Relaxed structures: LuTaO4

In LuTaO4, one Lu atom in 4 was replaced by Y or Hf. All runs used one cell of 24 atoms, in which the atoms and the lattice relaxed.

LuTaO4 (C2/c), relaxed in r2SCAN+D3(BJ):
{"group": "C2/c", "cell": {"a": 6.902, "b": 10.786, "c": 5.015, "beta": 131.08}, "sites": [["Lu", "4e", 0, 0.1313, 0.25], ["O", "8f", 0.1618, 0.288, 0.6616], ["O", "8f", 0.2461, 0.4687, 0.2178], ["Ta", "4e", 0, 0.3964, 0.75]]}

Y substituting for Lu in LuTaO4 (C2/c), 1 in 4, relaxed in HSE06:
24
Lattice="-0.1651 -5.4402 -3.8133 -0.1651 5.4402 -3.8133 6.9255 0 0.0336" pbc="T T T"
O 4.112 -0.348 -6.775
Ta 2.308 1.105 -6.661
O 0.504 -0.348 -6.546
O 2.059 -2.278 -5.08
O 5.521 3.159 -5.089
O 2.455 0.331 -4.89
Ta 0.655 -1.103 -4.765
Lu 0.655 4 -4.762
Lu 4.127 -1.44 -4.746
O 5.784 0.348 -4.616
O 6.186 -2.281 -4.386
O 2.722 3.162 -4.428
O 3.875 -3.162 -3.189
O 0.395 2.295 -3.207
O 0.793 -0.343 -2.98
Lu 5.936 -4.002 -2.831
Ta 5.936 1.101 -2.831
Y 2.473 1.437 -2.847
O 4.154 -0.343 -2.714
O 1.072 -3.162 -2.506
O 4.552 2.295 -2.488
O 6.088 0.348 -1.045
Ta 4.292 -1.103 -0.93
O 2.492 0.331 -0.805

Y substituting for Lu in LuTaO4 (C2/c), 1 in 4, relaxed in PBEsol:
24
Lattice="-0.1569 -5.4061 -3.7985 -0.1569 5.4061 -3.7985 6.8937 0 0.0198" pbc="T T T"
O 4.114 -0.339 -6.748
Ta 2.311 1.104 -6.64
O 0.507 -0.339 -6.532
O 2.069 -2.284 -5.059
O 5.514 3.12 -5.083
O 2.459 0.32 -4.87
Lu 4.118 -1.427 -4.735
Ta 0.66 -1.102 -4.75
Lu 0.66 3.979 -4.746
O 5.76 0.341 -4.619
O 6.157 -2.286 -4.379
O 2.709 3.122 -4.422
O 3.873 -3.124 -3.187
O 0.405 2.303 -3.195
O 0.797 -0.335 -2.962
Lu 5.914 -3.981 -2.832
Ta 5.914 1.099 -2.832
Y 2.467 1.425 -2.841
O 4.138 -0.335 -2.72
O 1.062 -3.124 -2.496
O 4.53 2.303 -2.487
O 6.068 0.341 -1.044
Ta 4.275 -1.102 -0.933
O 2.476 0.32 -0.813

Y substituting for Lu in LuTaO4 (C2/c), 1 in 4, relaxed in r2SCAN:
24
Lattice="-0.1579 -5.4319 -3.8022 -0.1579 5.4319 -3.8022 6.9373 0 0.0198" pbc="T T T"
O 4.152 -0.349 -6.767
Ta 2.325 1.122 -6.646
O 0.499 -0.349 -6.526
O 2.082 -2.285 -5.06
O 5.549 3.144 -5.085
O 2.484 0.327 -4.888
Ta 0.663 -1.119 -4.754
Lu 0.664 4.004 -4.75
Lu 4.145 -1.428 -4.74
O 5.786 0.351 -4.612
O 6.196 -2.288 -4.386
O 2.727 3.147 -4.43
O 3.897 -3.148 -3.187
O 0.406 2.307 -3.196
O 0.81 -0.344 -2.977
Lu 5.952 -4.006 -2.834
Ta 5.952 1.116 -2.834
Y 2.483 1.427 -2.844
O 4.156 -0.344 -2.711
O 1.069 -3.148 -2.501
O 4.561 2.307 -2.492
O 6.118 0.351 -1.056
Ta 4.303 -1.119 -0.934
O 2.482 0.327 -0.8

Y substituting for Lu in LuTaO4 (C2/c), 1 in 4, relaxed in r2SCAN+D3(BJ):
24
Lattice="-0.156 -5.4095 -3.7929 -0.156 5.4095 -3.7929 6.9205 0 0.0171" pbc="T T T"
O 4.142 -0.344 -6.75
Ta 2.322 1.12 -6.631
O 0.502 -0.344 -6.513
O 5.54 3.123 -5.072
O 2.08 -2.284 -5.045
O 2.478 0.323 -4.875
Lu 4.136 -1.421 -4.73
Ta 0.664 -1.117 -4.743
Lu 0.664 3.988 -4.739
O 5.776 0.346 -4.605
O 6.181 -2.286 -4.38
O 2.72 3.126 -4.424
O 3.891 -3.127 -3.179
O 0.408 2.305 -3.185
O 0.807 -0.34 -2.968
Lu 5.938 -3.99 -2.83
Ta 5.938 1.113 -2.83
Y 2.478 1.42 -2.838
O 4.149 -0.34 -2.708
O 1.065 -3.127 -2.498
O 4.549 2.305 -2.492
O 6.101 0.346 -1.054
Ta 4.293 -1.117 -0.933
O 2.478 0.323 -0.801

Hf substituting for Lu in LuTaO4 (C2/c), 1 in 4, spin-polarized, relaxed in HSE06:
24
Lattice="-0.1379 -5.369 -3.7946 -0.1379 5.369 -3.7946 6.8671 0 -0.0135" pbc="T T T"
O 4.04 -0.321 -6.764
Ta 2.334 1.105 -6.646
O 0.628 -0.321 -6.527
O 2.051 -2.262 -5.169
O 5.501 3.056 -5.046
Lu 4.109 -1.43 -4.772
O 2.485 0.422 -4.809
Ta 0.661 -1.07 -4.712
O 5.831 0.269 -4.682
Lu 0.697 3.939 -4.724
O 6.172 -2.313 -4.464
O 2.755 3.107 -4.328
O 0.563 2.208 -3.268
O 3.86 -3.071 -3.173
Lu 5.905 -3.966 -2.858
O 0.933 -0.316 -2.945
Ta 5.905 1.069 -2.858
Hf 2.472 1.45 -2.851
O 4.01 -0.316 -2.757
O 1.084 -3.071 -2.529
O 4.38 2.208 -2.434
Ta 4.282 -1.07 -0.99
O 5.98 0.269 -1.033
O 2.458 0.422 -0.893

Hf substituting for Lu in LuTaO4 (C2/c), 1 in 4, spin-polarized, relaxed in PBEsol:
24
Lattice="-0.1425 -5.3418 -3.8027 -0.1425 5.3418 -3.8027 6.7858 0 -0.0024" pbc="T T T"
O 3.991 -0.32 -6.756
Ta 2.295 1.078 -6.656
O 0.599 -0.32 -6.555
O 2.015 -2.282 -5.208
O 5.437 3.027 -5.087
Lu 4.044 -1.421 -4.769
O 2.432 0.397 -4.806
Ta 0.643 -1.052 -4.715
O 5.729 0.266 -4.679
Lu 0.69 3.921 -4.74
O 6.082 -2.315 -4.424
O 2.718 3.06 -4.301
O 0.495 2.218 -3.272
O 3.807 -3.037 -3.188
Lu 5.831 -3.94 -2.854
O 0.914 -0.279 -2.922
Ta 5.831 1.036 -2.854
Hf 2.438 1.45 -2.853
O 3.962 -0.279 -2.784
O 1.069 -3.037 -2.518
O 4.38 2.218 -2.434
Ta 4.232 -1.052 -0.991
O 5.932 0.266 -1.029
O 2.443 0.397 -0.9

Hf substituting for Lu in LuTaO4 (C2/c), 1 in 4, spin-polarized, relaxed in r2SCAN:
24
Lattice="-0.1347 -5.3599 -3.7894 -0.1347 5.3599 -3.7894 6.8583 0 -0.019" pbc="T T T"
O 4.051 -0.323 -6.758
Ta 2.336 1.113 -6.639
O 0.621 -0.323 -6.519
O 2.055 -2.265 -5.166
O 5.508 3.035 -5.044
Lu 4.103 -1.42 -4.771
O 2.496 0.422 -4.806
Ta 0.657 -1.076 -4.701
O 5.814 0.266 -4.678
Lu 0.704 3.94 -4.717
O 6.157 -2.325 -4.462
O 2.752 3.095 -4.321
O 0.557 2.212 -3.27
O 3.864 -3.054 -3.171
Lu 5.9 -3.967 -2.859
O 0.949 -0.311 -2.936
Ta 5.9 1.071 -2.859
O 3.993 -0.311 -2.763
Hf 2.471 1.445 -2.849
O 1.077 -3.054 -2.527
O 4.384 2.212 -2.429
Ta 4.284 -1.076 -0.997
O 5.986 0.266 -1.04
O 2.446 0.422 -0.892

Hf substituting for Lu in LuTaO4 (C2/c), 1 in 4, spin-polarized, relaxed in r2SCAN+D3(BJ):
24
Lattice="-0.1341 -5.3402 -3.7811 -0.1341 5.3402 -3.7811 6.8438 0 -0.0195" pbc="T T T"
O 4.043 -0.32 -6.744
Ta 2.332 1.111 -6.624
O 0.621 -0.32 -6.505
O 2.053 -2.264 -5.155
O 5.498 3.015 -5.029
Lu 4.096 -1.412 -4.76
O 2.488 0.417 -4.796
Ta 0.657 -1.075 -4.69
O 5.8 0.263 -4.668
Lu 0.702 3.928 -4.707
O 6.143 -2.325 -4.458
O 2.744 3.076 -4.313
O 0.554 2.21 -3.262
O 3.858 -3.034 -3.16
Lu 5.888 -3.953 -2.853
O 0.945 -0.305 -2.927
Ta 5.888 1.071 -2.853
O 3.987 -0.305 -2.759
Hf 2.466 1.44 -2.843
O 1.073 -3.034 -2.526
O 4.378 2.21 -2.425
Ta 4.274 -1.075 -0.996
O 5.975 0.263 -1.037
O 2.444 0.417 -0.891
